Relaxed structures: GeSiCSn

In GeSiCSn, every Si atom was replaced by Ta or Pb. Each began in the structure of GeSiCSn, and the atoms and the lattice relaxed within its symmetry.

GeSiCSn (P3m1), unstable to distortion according to a learned potential, relaxed in PBEsol (GPAW):
{"group": "P3m1", "cell": {"a": 3.311, "c": 14.945}, "sites": [["C", "1a", 0, 0, 0.2373], ["C", "1c", "2/3", "1/3", 0.0316], ["Ge", "1b", "1/3", "2/3", 0.8279], ["Ge", "1c", "2/3", "1/3", 0.4605], ["Si", "1a", 0, 0, 0.3603], ["Si", "1b", "1/3", "2/3", 0.993], ["Sn", "1c", "2/3", "1/3", 0.1784], ["Sn", "1c", "2/3", "1/3", 0.663]]}

GeTaCSn (P3m1), unstable to distortion according to a learned potential, relaxed in PBEsol (GPAW):
{"group": "P3m1", "cell": {"a": 3.273, "c": 15.869}, "sites": [["C", "1a", 0, 0, 0.2307], ["C", "1c", "2/3", "1/3", 0.0333], ["Ge", "1b", "1/3", "2/3", 0.8169], ["Ge", "1c", "2/3", "1/3", 0.489], ["Sn", "1c", "2/3", "1/3", 0.1743], ["Sn", "1c", "2/3", "1/3", 0.6685], ["Ta", "1a", 0, 0, 0.3586], ["Ta", "1b", "1/3", "2/3", 0.9807]]}

GePbCSn (P3m1), unstable to distortion according to a learned potential, relaxed in PBEsol (GPAW):
{"group": "P3m1", "cell": {"a": 3.578, "c": 15.974}, "sites": [["C", "1a", 0, 0, 0.2083], ["C", "1c", "2/3", "1/3", 0.0289], ["Ge", "1b", "1/3", "2/3", 0.8037], ["Ge", "1c", "2/3", "1/3", 0.5179], ["Pb", "1a", 0, 0, 0.3568], ["Pb", "1b", "1/3", "2/3", 0.9772], ["Sn", "1c", "2/3", "1/3", 0.1668], ["Sn", "1c", "2/3", "1/3", 0.6924]]}
